Computed properties of Pd2AuIn3 (P-3m1)

This crystal was derived from PdIn (Pm-3m) by replacing 33.3% of the Pd by Pt in an ordered pattern, then replacing Pt by Au.

r2SCAN: meta-GGA DFT (our DFT code), gave the structure
HSE06: hybrid DFT (our DFT code), relaxed for itself
PBEsol: plane-wave DFT (our DFT code), relaxed for itself
SevenNet-0: machine-learned potential, relaxed for itself

Computing times, on virtual CPUs of a shared AMD EPYC server
Method | k-points | One run
r2SCAN (our DFT code) | 9×9×6 | 38 s on 1 CPU
r2SCAN (VASP) | 9×9×6 | not given
PBEsol (our DFT code) | 9×9×6 | 27 s on 1 CPU
r2SCAN+rVV10 (our DFT code) | 9×9×6 | 62 s on 1 CPU
HSE06 (our DFT code) | 7×7×5 | 38 s on 4 CPUs
HSE12s (our DFT code) | 7×7×5 | 41 s on 4 CPUs
SevenNet-0 | n/a | under 1 s on 1 CPU
One run is the wall time to compute the 6-atom cell from scratch, at fixed geometry with those k-points, plus any analysis of its bands, orbitals and charges, which differs between methods.

HSE06 tends to make a metal's bands too wide and its moments too large, so a GGA is often nearer to measurement. The density of states is a broadened average over interpolated bands, and can be 20% or more from the value at the Fermi level itself.

The crystal is trigonal (P-3m1). Its primitive cell in fractional coordinates:
a, b, c = 4.664, 4.664, 5.842 Å; α, β, γ = 90°, 90°, 60°
Au 0 0 0
Pd 0.3333 0.3333 0.3552
Pd 0.6667 0.6667 0.6448
In 0.3333 0.3333 0.8315
In 0.6667 0.6667 0.1685
In 0 0 0.5

Property | r2SCAN | HSE06 | PBEsol | SevenNet-0
Formation energy (eV/atom) | −0.413 | −0.518 | −0.385 | −0.369
Volume per atom (Å³) | 18.34 | 18.31 | 17.94 | 18.99
Bulk modulus (GPa) | n/a | 104 | 118 | 105
Density of states at E_F (states/eV per atom) | 0.26 | 0.22 | 0.26 | n/a
Highest phonon at Γ (cm⁻¹) | 143 | 140 | 145 | 124

It has no band gap in r2SCAN. It has none in HSE06 or HSE12s either.

At 0 K, r2SCAN finds no imaginary vibration at the zone centre, though SevenNet-0 finds a vibration that is very soft or unstable.